Relaxed structures: RbNaMg2Bi2

In RbNaMg2Bi2, one Mg atom in 8 was replaced by Li or Be. All runs used one cell of 24 atoms, in which the atoms and the lattice relaxed.

Li substituting for Mg in RbNaMg2Bi2 (P4mm), 1 in 8, spin-polarized, relaxed in r2SCAN:
{"group": "Imm2", "cell": {"a": 9.5, "b": 9.616, "c": 17.732}, "sites": [["Bi", "4c", 0.2471, 0, 0.0874], ["Bi", "4c", 0.2496, 0.5, 0.088], ["Bi", "4d", 0, 0.2507, 0.7876], ["Bi", "4d", 0, 0.2513, 0.2894], ["Li", "2a", 0, 0, 0.1865], ["Mg", "2a", 0, 0, 0.6856], ["Mg", "2b", 0, 0.5, 0.1859], ["Mg", "2b", 0, 0.5, 0.6839], ["Mg", "8e", 0.2461, 0.2482, 0.1838], ["Na", "4c", 0.244, 0, 0.3249], ["Na", "4c", 0.2463, 0.5, 0.332], ["Rb", "4d", 0, 0.25, 0.4998], ["Rb", "4d", 0, 0.2511, 0.9992]]}

Li substituting for Mg in RbNaMg2Bi2 (P4mm), 1 in 8, spin-polarized, relaxed in PBEsol:
{"group": "Imm2", "cell": {"a": 9.427, "b": 9.566, "c": 17.44}, "sites": [["Bi", "4c", 0.2455, 0.5, 0.0837], ["Bi", "4c", 0.2495, 0, 0.0843], ["Bi", "4d", 0, 0.249, 0.7884], ["Bi", "4d", 0, 0.2494, 0.2904], ["Li", "2b", 0, 0.5, 0.1865], ["Mg", "2a", 0, 0, 0.1858], ["Mg", "2a", 0, 0, 0.6824], ["Mg", "2b", 0, 0.5, 0.6851], ["Mg", "8e", 0.2456, 0.2521, 0.1829], ["Na", "4c", 0.2447, 0.5, 0.3285], ["Na", "4c", 0.246, 0, 0.3359], ["Rb", "4d", 0, 0.2483, 0.9994], ["Rb", "4d", 0, 0.2496, 0.5005]]}

Be substituting for Mg in RbNaMg2Bi2 (P4mm), 1 in 8, relaxed in r2SCAN:
{"group": "Imm2", "cell": {"a": 9.502, "b": 9.564, "c": 17.566}, "sites": [["Be", "2b", 0, 0.5, 0.1832], ["Bi", "4c", 0.2342, 0.5, 0.093], ["Bi", "4c", 0.2496, 0.5, 0.5865], ["Bi", "4d", 0, 0.2505, 0.789], ["Bi", "4d", 0, 0.2612, 0.2854], ["Mg", "2a", 0, 0, 0.1848], ["Mg", "2a", 0, 0, 0.6857], ["Mg", "2b", 0, 0.5, 0.6842], ["Mg", "8e", 0.2486, 0.2489, 0.1848], ["Na", "4c", 0.2434, 0.5, 0.3252], ["Na", "4c", 0.2477, 0.5, 0.8288], ["Rb", "4d", 0, 0.2454, 0.5005], ["Rb", "4d", 0, 0.2485, 0.9999]]}

Be substituting for Mg in RbNaMg2Bi2 (P4mm), 1 in 8, relaxed in PBEsol:
{"group": "Imm2", "cell": {"a": 9.462, "b": 9.506, "c": 17.221}, "sites": [["Be", "2a", 0, 0, 0.1829], ["Bi", "4c", 0.2333, 0, 0.0894], ["Bi", "4c", 0.2494, 0, 0.5823], ["Bi", "4d", 0, 0.235, 0.2853], ["Bi", "4d", 0, 0.2493, 0.7901], ["Mg", "2a", 0, 0, 0.6832], ["Mg", "2b", 0, 0.5, 0.1843], ["Mg", "2b", 0, 0.5, 0.6841], ["Mg", "8e", 0.2494, 0.2511, 0.1839], ["Na", "4c", 0.2468, 0, 0.3302], ["Na", "4c", 0.248, 0, 0.8328], ["Rb", "4d", 0, 0.2514, 0.0009], ["Rb", "4d", 0, 0.2554, 0.5006]]}
